Relaxed structures: CTe2

In CTe2, every Te atom was replaced by S or Se. Each began in the structure of CTe2, and the atoms and the lattice relaxed within its symmetry.

CTe2 (P42/mnm), relaxed in SCAN+rVV10 (VASP):
{"group": "P4_2/mnm", "cell": {"a": 5.968, "c": 5.983}, "sites": [["C", "2a", 0, 0, 0], ["Te", "4f", 0.226, 0.226, 0]]}

CTe2 (P42/mnm), relaxed in HSE06+D3 (VASP):
{"group": "P4_2/mnm", "cell": {"a": 6.187, "c": 6.394}, "sites": [["C", "2a", 0, 0, 0], ["Te", "4f", 0.2164, 0.2164, 0]]}

CS2 (P42/mnm), relaxed in SCAN+rVV10 (VASP):
{"group": "P4_2/mnm", "cell": {"a": 5.181, "c": 5.786}, "sites": [["C", "2a", 0, 0, 0], ["S", "4f", 0.2106, 0.2106, 0]]}

CSe2 (P42/mnm), relaxed in SCAN+rVV10 (VASP) (doubtful: it relaxed to a cell whose proportions differ from the given one's by over 8%):
{"group": "P4_2/mnm", "cell": {"a": 5.768, "c": 5.494}, "sites": [["C", "2a", 0, 0, 0], ["Se", "4f", 0.2074, 0.2074, 0]]}
